Relaxed structures from a DFT study of Ir on Si's site in SiO2 (P3221)

They can include metastable forms and reference structures, such as a clean host or a free molecule. Learned potentials proposed many of the starting structures, and made any amorphous part.

A periodic cell (IrO48Si23, charge -4, atomic moments summing to 0.9 μB), relaxed in r2SCAN:
72
Lattice="-4.9196 -8.521 0 -9.8392 0 0 0 0 -10.8317" pbc="T T T"
Si -6.257 -2.133 -10.787
Si -8.646 -6.234 -10.68
O -6.994 -0.53 -10.461
O -9.612 -2.015 -10.163
O -11.886 -5.617 -10.114
O -4.78 -1.795 -10.089
O -7.236 -5.95 -9.968
O -4.666 -6.111 -9.798
O -2.314 -2.622 -9.828
O -9.682 -6.727 -9.573
O -7.23 -2.869 -9.647
Si -6.017 -6.234 -8.962
Si -3.663 -2.183 -9.035
Si -11.221 -6.58 -8.904
Si -8.628 -2.499 -8.926
Ir -12.424 -8.34 -8.423
O -9.225 -3.945 -8.403
O -6.282 -7.692 -8.292
O -4.059 -3.405 -8.06
O -3.291 -0.903 -8.128
O -5.97 -5.186 -7.736
O -8.691 -1.513 -7.714
O -11.05 -5.538 -7.613
Si -7.336 -8.391 -7.284
Si -10.088 -4.367 -7.116
Si -4.95 -4.192 -6.959
O -6.133 -0.615 -6.763
O -13.3 -7.534 -6.723
O -8.289 -7.272 -6.613
O -10.948 -3.163 -6.455
O -5.844 -3.204 -6.084
O -1.682 -0.63 -6.069
O -3.963 -5.018 -5.987
O -9.147 -4.913 -5.902
Si -6.124 -1.65 -5.603
Si -13.397 -6.548 -5.528
Si -8.565 -6.309 -5.349
Si -1.319 -2.021 -5.335
O -7.167 -5.994 -4.608
O -4.857 -1.311 -4.59
O -4.747 -6.965 -4.457
O -12.097 -6.389 -4.549
O -7.359 -1.84 -4.54
O -2.552 -2.478 -4.389
O -9.919 -1.78 -4.371
O -9.564 -6.978 -4.269
Si -6.049 -6.614 -3.611
Si -3.9 -2.081 -3.579
Si -10.941 -6.613 -3.459
Si -8.56 -1.898 -3.49
O -4.576 -3.427 -3.033
O -6.66 -7.95 -2.934
O -10.637 -5.159 -2.794
O -8.689 -3.366 -2.752
O -5.832 -5.577 -2.404
O -8.566 -0.729 -2.388
O -11.258 -7.685 -2.321
O -3.526 -1.16 -2.301
Si -9.816 -4.134 -1.875
Si -5.009 -4.329 -1.764
Si -7.523 -8.519 -1.695
O -6.432 -1.568 -1.523
O -10.902 -3.069 -1.316
Si -7.346 -0.144 -1.34
O -3.644 -4.886 -1.109
O -8.404 -7.368 -0.999
O -13.272 -7.418 -0.835
O -9.106 -4.909 -0.654
O -5.844 -3.681 -0.596
O -1.639 -0.628 -0.565
Si -13.256 -6.062 -0.009
Si -11.031 -2.094 -0.028

A periodic cell (IrO48Si23, atomic moments summing to 2.8 μB), relaxed in r2SCAN:
72
Lattice="-4.9196 -8.521 0 -9.8392 0 0 0 0 -10.8317" pbc="T T T"
Si -8.525 -6.286 -10.81
Si -10.982 -1.999 -10.778
O -12.03 -5.782 -10.365
O -4.694 -1.777 -10.217
O -7.135 -6.032 -10.054
O -9.532 -1.803 -10.086
O -7.104 -2.847 -9.996
O -9.657 -6.865 -9.806
O -2.207 -2.473 -9.667
O -4.626 -6.627 -9.646
Si -11.12 -6.488 -9.233
Si -8.44 -2.557 -9.159
Si -3.673 -2.233 -9.049
O -11.996 -7.817 -8.895
Si -6.06 -6.461 -8.94
O -9.063 -3.9 -8.532
O -4.194 -3.591 -8.359
O -6.539 -7.865 -8.311
O -10.957 -5.52 -7.953
O -7.962 -1.68 -7.897
O -3.574 -1.09 -7.915
O -5.982 -5.371 -7.74
Si -10.017 -4.378 -7.316
Ir -7.537 -0.009 -7.203
Si -2.6 -0.013 -7.217
Si -5.091 -4.16 -7.144
O -10.904 -3.165 -6.717
O -8.511 -7.466 -6.531
O -12.741 -6.846 -6.47
O -6.027 -3.01 -6.514
O -9.126 -4.956 -6.101
O -1.623 -0.676 -6.115
O -4.138 -4.65 -5.933
Si -10.987 -2.091 -5.502
O -7.104 -0.747 -5.517
Si -8.622 -6.315 -5.403
Si -3.513 -5.972 -5.264
Si -6.208 -2.071 -5.213
O -7.163 -6.082 -4.768
O -9.557 -1.946 -4.786
O -4.75 -1.683 -4.635
O -4.641 -6.748 -4.402
O -2.236 -2.528 -4.403
O -9.665 -6.766 -4.255
O -12.076 -5.646 -4.349
O -7.112 -2.806 -4.093
Si -6.076 -6.554 -3.68
Si -8.589 -2.389 -3.571
Si -3.616 -2.26 -3.634
Si -11.036 -6.494 -3.45
O -4.073 -3.7 -3.068
O -6.508 -7.95 -2.998
O -11.637 -7.907 -2.967
O -9.165 -3.739 -2.916
O -6.007 -5.416 -2.538
O -8.542 -1.195 -2.471
O -3.43 -1.193 -2.428
O -10.827 -5.59 -2.138
Si -5.082 -4.248 -1.938
Si -7.643 -0.024 -1.806
Si -2.518 -0.012 -1.808
Si -9.987 -4.312 -1.663
O -5.939 -2.992 -1.431
O -8.345 -7.346 -1.193
O -13.477 -7.387 -1.14
O -10.924 -3.139 -1.086
O -4.253 -4.839 -0.696
O -6.702 -0.645 -0.646
O -1.596 -0.604 -0.616
O -8.971 -4.833 -0.525
Si -6.096 -2.048 -0.139
Si -3.674 -6.189 -0.044

A periodic cell (IrO48Si23, charge -2, atomic moments summing to 0.9 μB), relaxed in r2SCAN:
72
Lattice="-4.9196 -8.521 0 -9.8392 0 0 0 0 -10.8317" pbc="T T T"
Si -13.396 -6.276 -10.763
Si -6.094 -2.036 -10.762
O -9.5 -2.191 -10.448
O -7.028 -5.897 -10.265
O -4.6 -1.771 -10.221
O -11.921 -6.223 -10.122
O -2.174 -2.666 -9.822
O -9.395 -6.718 -9.695
O -7.059 -2.532 -9.576
O -4.59 -6.45 -9.545
Si -3.562 -2.267 -9.09
Si -8.585 -2.204 -9.103
Si -10.842 -6.704 -8.978
Si -6.089 -6.282 -8.999
O -11.02 -8.169 -8.372
O -6.519 -7.702 -8.372
O -8.738 -0.777 -8.427
O -4.114 -3.557 -8.306
O -9.041 -3.506 -8.24
O -3.368 -1.057 -8.058
O -10.819 -5.478 -7.898
O -6.181 -5.101 -7.898
Si -7.444 -8.453 -7.291
Si -9.985 -4.288 -7.199
Si -5.161 -4.062 -7.157
Ir -7.496 -0.101 -7.007
O -8.383 -7.33 -6.628
O -11.018 -3.218 -6.561
O -5.937 -2.797 -6.543
O -13.877 -7.676 -6.09
O -4.319 -4.952 -6.091
O -1.717 -0.672 -6.112
O -9.056 -4.89 -6.015
Si -6.155 -1.486 -5.451
Si -8.486 -6.275 -5.411
Si -1.253 -2.058 -5.438
O -11.173 -8.318 -5.303
Si -3.761 -6.286 -5.335
O -12.061 -6.006 -4.933
O -9.669 -1.8 -4.756
O -4.636 -1.643 -4.789
O -7.03 -6.006 -4.748
O -9.426 -6.859 -4.256
O -2.271 -2.559 -4.292
O -7.137 -2.209 -4.324
Si -11.047 -6.86 -3.959
O -4.573 -6.466 -3.934
Si -3.725 -2.269 -3.653
Si -8.585 -2.225 -3.645
Si -6.109 -6.475 -3.501
O -9 -3.68 -3.072
O -6.589 -7.935 -2.998
O -4.327 -3.628 -3.014
O -11.626 -7.929 -2.87
O -10.901 -5.569 -2.788
O -8.613 -1.163 -2.413
O -3.554 -1.205 -2.442
O -6.16 -5.425 -2.267
Si -10.035 -4.454 -2.071
Si -5.09 -4.309 -1.764
Si -7.638 -0.053 -1.751
Si -2.556 -0.106 -1.833
O -11.031 -3.354 -1.38
O -8.338 -7.493 -1.108
O -13.496 -7.496 -0.991
O -5.998 -3.207 -1.034
O -9.097 -5.019 -0.865
O -1.584 -0.818 -0.763
O -3.986 -4.93 -0.745
O -6.668 -0.716 -0.638
Si -10.989 -2.267 -0.188
Si -8.465 -6.261 -0.081

A periodic cell (IrO48Si23, charge -4, atomic moments summing to 0.9 μB), relaxed in r2SCAN:
72
Lattice="-4.9196 -8.521 0 -9.8392 0 0 0 0 -10.8317" pbc="T T T"
Si -8.642 -6.381 -10.795
Si -3.599 -6.199 -10.828
Si -5.971 -2.095 -10.759
O -9.395 -2.416 -10.392
O -4.528 -1.694 -10.146
O -12.086 -6.022 -10.008
O -7.433 -5.681 -9.997
O -4.899 -6.029 -9.926
O -9.711 -6.963 -9.752
O -2.146 -2.747 -9.835
O -6.958 -2.666 -9.64
Si -6.209 -6.051 -8.986
Si -8.459 -2.261 -8.991
Si -3.432 -2.157 -9.035
Si -11.097 -6.727 -8.918
O -6.386 -7.544 -8.49
O -11.667 -8.128 -8.444
O -8.948 -3.662 -8.226
O -4.075 -3.366 -8.182
O -3.067 -0.941 -8.094
Ir -8.576 -0.307 -7.931
O -10.78 -5.557 -7.831
O -6.139 -4.901 -7.841
Si -6.979 -8.472 -7.219
Si -9.96 -4.322 -7.165
O -3.988 -6.855 -7.078
Si -5.167 -3.842 -7.081
O -0.53 -0.827 -7.123
O -8.016 -7.188 -6.76
O -10.98 -3.231 -6.562
O -6.002 -2.552 -6.527
O -9.077 -4.936 -5.949
O -4.39 -4.588 -5.867
Si -3.809 -6.14 -5.699
Si -1.089 -1.854 -5.623
O -2.186 -0.607 -5.648
Si -8.475 -6.362 -5.473
Si -6.046 -1.571 -5.183
O -6.51 -0.043 -5.202
O -12.153 -6.141 -5.081
O -9.476 -1.759 -4.84
O -4.514 -1.655 -4.683
O -9.544 -7.101 -4.529
O -4.692 -6.782 -4.451
O -7.199 -6.01 -4.537
O -1.956 -2.562 -4.295
Si -11.144 -7.03 -4.146
O -7.016 -2.406 -4.141
Si -3.394 -2.227 -3.697
Si -6.017 -6.533 -3.597
Si -8.548 -2.267 -3.631
O -10.873 -5.588 -3.076
O -4.045 -3.582 -3.102
O -8.998 -3.691 -3.019
O -11.659 -7.875 -2.821
O -6.385 -7.895 -2.821
O -5.811 -5.411 -2.448
O -8.59 -1.179 -2.41
O -3.324 -1.182 -2.44
Si -10.089 -4.565 -2.174
Si -4.817 -4.27 -1.899
Si -7.611 -0.092 -1.716
Si -2.342 -0.143 -1.713
O -11.012 -3.474 -1.367
O -9.267 -5.319 -0.983
O -3.664 -4.951 -1.012
O -5.712 -3.243 -1.047
O -13.447 -7.571 -0.868
O -8.109 -7.619 -0.851
O -1.366 -0.934 -0.716
O -6.592 -0.814 -0.688
Si -10.874 -2.416 -0.146

A periodic cell (IrO48Si23, charge -5), relaxed in r2SCAN:
72
Lattice="-4.9196 -8.521 0 -9.8392 0 0 0 0 -10.8317" pbc="T T T"
Si -3.797 -6.334 -10.721
Si -5.976 -2.008 -10.66
Si -8.617 -6.304 -10.6
O -9.459 -2.715 -10.428
O -12.246 -6.119 -9.985
O -2.244 -2.872 -10.001
O -4.538 -1.633 -10.026
O -5.18 -6.335 -9.945
O -7.498 -5.382 -9.888
O -9.875 -6.861 -9.78
O -7.017 -2.458 -9.536
Si -8.589 -2.233 -9.11
Si -3.406 -2.269 -9.035
O -7.48 -7.488 -8.851
Si -11.2 -6.622 -8.817
Si -6.393 -6.213 -8.828
O -9.007 -0.77 -8.786
O -4.11 -3.458 -8.222
O -11.471 -7.934 -7.976
O -10.781 -5.244 -8.017
O -8.885 -3.362 -7.969
O -2.744 -1.263 -8.015
O -6.22 -4.88 -7.806
O -5.707 -7.318 -7.577
Ir -13.498 -7.577 -7.521
Si -7.037 -8.353 -7.419
Si -9.877 -4.297 -7.116
Si -5.155 -3.931 -7.058
O -8.209 -7.661 -6.47
O -5.896 -2.567 -6.459
O -10.866 -3.313 -6.295
O -8.994 -5.152 -6.066
O -1.348 -0.67 -6.119
O -4.324 -4.664 -5.876
Si -3.623 -6.257 -5.813
Si -8.461 -6.526 -5.393
Si -10.786 -1.991 -5.372
Si -5.931 -1.58 -5.132
O -6.402 -0.07 -5.061
O -12.013 -6.088 -5.03
O -9.288 -1.898 -4.754
O -7.094 -6.121 -4.635
O -4.376 -1.631 -4.649
O -4.533 -6.747 -4.4
O -9.477 -7.091 -4.297
O -1.914 -2.276 -4.092
Si -11.108 -7.006 -4.047
O -6.832 -2.462 -4.045
Si -5.893 -6.486 -3.631
Si -8.36 -2.37 -3.525
Si -3.386 -2.085 -3.493
O -10.86 -5.576 -3.01
O -8.856 -3.795 -2.971
O -3.949 -3.433 -2.844
O -11.696 -7.823 -2.74
O -6.291 -7.798 -2.741
O -5.842 -5.238 -2.581
O -8.472 -1.284 -2.32
O -3.343 -0.965 -2.325
Si -10.012 -4.606 -2.119
Si -4.874 -4.223 -1.799
Si -7.608 -0.082 -1.647
Si -2.257 -0.001 -1.597
O -11.004 -3.449 -1.504
O -13.555 -7.653 -0.853
O -9.255 -5.321 -0.912
O -3.862 -5.039 -0.875
O -5.764 -3.19 -0.932
O -7.961 -7.48 -0.708
O -1.308 -0.952 -0.696
O -6.54 -0.724 -0.617
Si -10.913 -2.485 -0.217

A periodic cell (IrO48Si23, charge -5), relaxed in r2SCAN:
72
Lattice="-4.9196 -8.521 0 -9.8392 0 0 0 0 -10.8317" pbc="T T T"
Si -8.606 -6.351 -10.813
Si -13.409 -6.239 -10.785
Si -5.974 -2.117 -10.756
O -9.369 -2.437 -10.429
O -4.523 -1.715 -10.161
O -7.361 -5.655 -10.073
O -12.04 -6.044 -10.005
O -4.858 -6.058 -9.878
O -2.13 -2.722 -9.825
O -9.649 -6.899 -9.738
O -6.954 -2.7 -9.655
Si -6.201 -6.06 -8.994
Si -8.456 -2.236 -8.973
Si -3.435 -2.159 -9.038
Si -11.051 -6.742 -8.891
O -6.483 -7.533 -8.511
O -11.549 -8.135 -8.389
O -8.953 -3.712 -8.292
O -4.056 -3.387 -8.193
O -3.125 -0.933 -8.096
Ir -8.56 -0.364 -7.908
O -10.787 -5.549 -7.801
O -6.132 -4.911 -7.844
Si -7.033 -8.459 -7.219
Si -9.95 -4.3 -7.186
O -3.981 -6.871 -7.087
Si -5.155 -3.851 -7.092
O -0.604 -0.763 -7.052
O -8.039 -7.153 -6.746
O -10.957 -3.194 -6.585
O -5.969 -2.554 -6.54
O -9.072 -4.893 -5.943
O -4.383 -4.598 -5.873
Si -3.805 -6.158 -5.713
Si -1.117 -1.801 -5.655
O -2.304 -0.627 -5.654
Si -8.485 -6.322 -5.464
Si -6.079 -1.571 -5.207
O -6.491 -0.029 -5.164
O -12.161 -6.149 -5.067
O -9.543 -1.686 -4.799
O -4.576 -1.696 -4.629
O -9.539 -7.066 -4.51
O -4.699 -6.789 -4.462
O -7.2 -5.987 -4.526
O -1.981 -2.586 -4.326
O -7.081 -2.413 -4.202
Si -11.144 -7.039 -4.143
Si -3.402 -2.248 -3.703
Si -6.016 -6.534 -3.602
Si -8.592 -2.245 -3.648
O -10.897 -5.584 -3.06
O -4.005 -3.614 -3.073
O -9.041 -3.671 -3.041
O -11.647 -7.872 -2.804
O -6.391 -7.9 -2.837
O -3.321 -1.189 -2.45
O -5.793 -5.426 -2.445
O -8.579 -1.175 -2.412
Si -10.106 -4.555 -2.174
Si -4.791 -4.297 -1.877
Si -7.598 -0.102 -1.706
Si -2.345 -0.146 -1.723
O -11.031 -3.478 -1.354
O -5.697 -3.257 -1.055
O -9.233 -5.302 -1.017
O -3.66 -4.985 -0.973
O -13.436 -7.586 -0.863
O -8.115 -7.615 -0.871
O -1.362 -0.934 -0.732
O -6.567 -0.833 -0.705
Si -10.854 -2.408 -0.139

A periodic cell (IrO108Si53, charge -1, atomic moments summing to 1.8 μB), relaxed in r2SCAN:
162
Lattice="7.3794 -4.2605 -10.8317 0 8.521 -10.8317 7.3794 4.2605 10.8317" pbc="T T T"
O 5.673 3.606 -16.877
O 8.263 5.021 -16.926
Si 6.234 2.243 -16.235
Si 8.56 6.383 -16.133
O 7.722 2.41 -15.654
O 7.69 6.267 -14.767
Si 8.745 2.008 -14.475
Si 11.119 6.232 -14.507
Si 6.16 6.359 -14.312
O 8.255 0.625 -13.79
O 10.643 4.891 -13.753
O 5.639 4.954 -13.721
O 11.156 7.426 -13.404
O 8.732 3.143 -13.319
O 6.115 7.496 -13.159
Si 7.307 0.001 -12.637
Si 4.734 4.271 -12.57
Si 9.671 4.261 -12.637
O 6.348 1.122 -11.975
O 8.728 5.392 -11.98
O 3.777 5.358 -11.872
O 13.017 7.828 -11.553
O 8.253 -0.624 -11.483
O 5.724 3.629 -11.466
O 10.58 3.618 -11.464
O 3.26 7.891 -11.519
O 8.145 7.905 -11.483
Si 6.248 2.25 -10.821
Si 8.678 6.525 -10.836
Si 3.738 6.551 -10.766
O 7.704 2.477 -10.173
O 5.228 6.752 -10.182
O 10.146 6.758 -10.208
O 10.159 1.712 -9.678
O 5.225 1.789 -9.656
O 7.691 6.026 -9.662
O 12.608 6 -9.708
O 7.723 -2.412 -9.62
O 2.72 6.135 -9.59
Si 1.18 6.398 -9.14
Si 6.235 -2.244 -9.039
Si 3.77 2.045 -9.009
Si 8.707 1.962 -9.016
Si 6.231 6.265 -9.018
Si 11.16 6.26 -9.049
O 3.612 8.857 -8.652
O 8.186 0.592 -8.351
O 5.716 4.883 -8.37
O 10.651 4.87 -8.404
O 8.205 9.15 -8.39
O 13.055 9.175 -8.395
O 0.882 7.76 -8.347
O 6.209 -1.09 -7.906
O 8.784 3.101 -7.871
O 3.812 3.178 -7.854
O 6.344 7.375 -7.856
O 11.23 7.384 -7.892
Si 7.224 -0.046 -7.211
Si 9.726 4.245 -7.238
Si 4.748 4.326 -7.199
Ir 2.313 8.521 -7.221
Si 7.273 8.521 -7.221
Si 12.165 8.521 -7.221
O 6.335 1.132 -6.551
O 11.193 1.082 -6.588
O 8.813 5.404 -6.594
O 3.866 5.529 -6.584
O 6.342 9.665 -6.586
O 11.23 9.659 -6.55
O 13.588 5.352 -6.537
O 8.12 -0.79 -6.105
O 10.651 3.606 -6.08
O 0.803 3.667 -6.09
O 3.27 -0.61 -6.037
O 5.67 3.646 -6.049
O 8.204 7.891 -6.05
O 3.613 8.185 -5.791
Si 3.781 -1.999 -5.393
Si 11.15 2.215 -5.433
Si 1.328 2.297 -5.427
Si 6.223 2.271 -5.413
Si 8.76 6.513 -5.421
Si 3.887 6.654 -5.392
O 10.1 -1.875 -4.852
O 2.781 2.547 -4.767
O 7.682 2.528 -4.767
O 12.606 2.472 -4.786
O 5.39 6.646 -4.801
O 10.224 6.771 -4.793
O 5.229 -1.739 -4.734
O 10.135 1.739 -4.266
O 5.224 1.753 -4.25
O 2.847 6.107 -4.256
O 5.23 10.29 -4.259
O 7.823 5.957 -4.226
O 12.661 6.047 -4.173
O 10.148 10.283 -4.232
Si 3.771 2.012 -3.602
Si 8.682 1.994 -3.613
Si 13.629 2.011 -3.621
Si 6.342 6.153 -3.619
Si 11.181 6.272 -3.586
Si 8.679 10.516 -3.606
O 3.202 0.641 -2.98
O 8.131 0.614 -2.983
O 13.107 0.631 -2.976
O 5.782 4.78 -2.994
O 10.642 4.883 -2.967
O 8.147 9.137 -2.956
O 13.729 3.14 -2.469
O 8.727 11.652 -2.464
O 3.875 3.101 -2.41
O 8.778 3.111 -2.447
O 6.364 7.255 -2.446
O 11.199 7.382 -2.41
Si 12.114 -0.009 -1.872
Si 2.291 0 -1.806
Si 7.199 0.044 -1.787
Si 4.82 4.26 -1.805
Si 9.708 4.261 -1.804
Si 7.198 8.478 -1.822
O 6.114 9.547 -1.283
O 11.2 1.142 -1.202
O 6.364 1.267 -1.166
O 3.876 5.419 -1.202
O 8.778 5.411 -1.163
O 1.353 1.121 -1.126
O 10.64 3.638 -0.639
O 5.78 3.739 -0.615
O 8.127 7.907 -0.624
Si 6.159 10.684 -0.13
Si 11.181 2.249 -0.024
Si 1.366 2.253 0.032
Si 6.341 2.366 0.009
Si 3.77 6.508 -0.01
Si 8.681 6.527 0.004
O 7.69 10.775 0.325
O 2.847 2.414 0.645
O 12.662 2.473 0.563
O 7.823 2.561 0.615
O 5.223 6.767 0.639
O 10.134 6.783 0.657
O 10.225 1.748 1.184
O 5.39 1.873 1.191
O 7.681 5.992 1.157
Si 3.887 1.867 1.781
Si 8.761 2.007 1.811
Si 6.222 6.25 1.802
O 5.671 4.874 2.439
O 10.652 4.915 2.47
O 8.12 9.31 2.495
O 6.334 7.389 2.94
O 3.867 2.992 2.972
O 8.812 3.117 2.982
Si 4.749 4.194 3.588
Si 9.726 4.276 3.627
Si 7.222 8.567 3.601
O 8.785 5.42 4.259
O 5.717 3.637 4.76
Si 6.232 2.255 5.408
O 7.693 2.491 6.049
O 7.705 6.042 6.562

A periodic cell (IrO108Si53, charge +1), relaxed in r2SCAN:
162
Lattice="7.3794 -4.2605 -10.8317 0 8.521 -10.8317 7.3794 4.2605 10.8317" pbc="T T T"
O 8.346 5.242 -17.189
O 5.694 3.645 -16.872
Si 6.236 2.268 -16.239
O 7.729 2.497 -15.646
O 7.681 6.156 -14.902
Si 11.137 6.224 -14.486
Si 8.676 1.99 -14.437
Si 6.16 6.313 -14.356
O 8.138 0.608 -13.818
O 10.603 4.86 -13.82
O 5.659 4.918 -13.741
O 11.151 7.397 -13.378
O 8.74 3.111 -13.279
O 6.185 7.447 -13.211
Si 7.184 0.005 -12.657
Si 4.725 4.267 -12.589
Si 9.677 4.257 -12.635
O 6.26 1.161 -12.019
O 8.749 5.408 -11.999
O 3.781 5.395 -11.923
O 8.118 -0.601 -11.484
O 10.625 3.647 -11.481
O 3.25 7.928 -11.482
O 8.152 7.909 -11.483
O 13.027 7.857 -11.534
O 5.676 3.652 -11.438
Si 8.68 -1.965 -10.849
Si 6.219 2.261 -10.833
Si 8.691 6.532 -10.837
Si 3.767 6.563 -10.805
O 7.694 2.489 -10.223
O 5.238 6.789 -10.189
O 10.156 6.77 -10.208
O 10.153 1.747 -9.69
O 7.698 6.029 -9.664
O 12.612 6.015 -9.677
O 7.735 -2.465 -9.631
O 5.245 1.747 -9.648
O 2.78 6.146 -9.58
Si 8.692 1.995 -9.052
Si 1.268 6.318 -9.065
Si 6.239 -2.268 -9.041
Si 3.776 1.981 -9.026
Si 6.238 6.266 -9.03
Si 11.151 6.262 -9.037
O 3.219 9.086 -8.711
O 8.165 0.612 -8.404
O 5.689 4.886 -8.4
O 10.626 4.873 -8.408
O 8.19 9.123 -8.378
O 13.099 9.136 -8.387
O 1.099 7.574 -7.986
O 6.266 -1.131 -7.888
O 3.823 3.113 -7.868
O 8.75 3.114 -7.888
O 11.224 7.378 -7.87
O 6.298 7.372 -7.85
Si 7.208 0.01 -7.254
Si 4.767 4.252 -7.24
Si 9.693 4.254 -7.245
Si 7.255 8.506 -7.212
Si 12.157 8.523 -7.222
Ir 2.417 8.628 -7.112
O 11.183 1.104 -6.588
O 6.296 1.154 -6.587
O 3.825 5.415 -6.587
O 8.773 5.407 -6.595
O 13.651 5.398 -6.563
O 6.304 9.652 -6.587
O 11.224 9.676 -6.584
O 8.152 -0.642 -6.098
O 10.62 3.621 -6.082
O 0.793 3.657 -6.057
O 5.691 3.653 -6.059
O 3.257 -0.604 -6.033
O 8.167 7.886 -6.03
O 3.532 7.958 -5.858
Si 3.774 -1.996 -5.41
Si 11.137 2.242 -5.434
Si 1.315 2.274 -5.411
Si 6.228 2.27 -5.418
Si 8.745 6.51 -5.416
Si 8.591 -1.965 -5.322
Si 3.871 6.394 -5.321
O 10.143 -1.91 -4.901
O 5.239 -1.758 -4.769
O 2.772 2.529 -4.763
O 7.69 2.508 -4.784
O 12.605 2.479 -4.814
O 10.215 6.759 -4.803
O 5.337 6.614 -4.748
O 10.143 1.738 -4.264
O 5.23 1.762 -4.255
O 5.224 10.253 -4.27
O 2.784 6.012 -4.217
O 7.803 5.972 -4.211
O 12.658 6.043 -4.198
O 10.159 10.281 -4.239
Si 3.774 2.004 -3.606
Si 8.686 1.991 -3.619
Si 13.596 1.993 -3.632
Si 6.35 6.17 -3.56
Si 11.175 6.263 -3.597
Si 8.696 10.513 -3.601
O 3.232 0.623 -2.98
O 8.145 0.597 -3.002
O 13.066 0.607 -3.001
O 10.64 4.875 -2.973
O 8.176 9.128 -2.96
O 5.793 4.795 -2.941
O 13.637 3.115 -2.466
O 3.866 3.105 -2.422
O 8.768 3.101 -2.448
O 6.35 7.314 -2.43
O 11.194 7.38 -2.427
O 8.748 11.638 -2.441
Si 12.106 -0.011 -1.859
Si 2.301 0.01 -1.811
Si 7.217 0.027 -1.803
Si 4.801 4.252 -1.785
Si 9.704 4.252 -1.811
Si 7.248 8.496 -1.799
O 11.185 1.131 -1.193
O 1.373 1.158 -1.159
O 6.34 1.223 -1.183
O 3.864 5.425 -1.198
O 8.76 5.396 -1.174
O 6.258 9.616 -1.196
O 10.632 3.633 -0.64
O 5.724 3.695 -0.581
O 8.176 7.904 -0.615
Si 11.162 2.243 -0.016
Si 6.301 2.311 -0.001
Si 3.78 6.526 -0.014
Si 8.697 6.504 0.001
Si 6.193 10.752 -0.05
O 7.678 10.986 0.548
O 12.645 2.456 0.587
O 2.786 2.596 0.574
O 10.16 6.74 0.636
O 5.235 6.76 0.636
O 7.75 2.515 0.656
O 5.28 1.788 1.148
O 10.193 1.747 1.182
O 7.693 5.993 1.163
Si 3.81 2.078 1.694
Si 8.735 1.987 1.828
Si 6.234 6.252 1.8
O 5.681 4.871 2.442
O 10.632 4.864 2.453
O 8.176 9.224 2.493
O 6.326 7.386 2.948
O 3.837 3.047 2.979
O 8.778 3.097 3
Si 4.763 4.24 3.61
Si 9.701 4.261 3.628
Si 7.23 8.538 3.619
O 8.767 5.414 4.258
O 5.697 3.623 4.77
Si 6.242 2.247 5.412
O 7.694 2.488 6.061
O 7.689 6.031 6.583
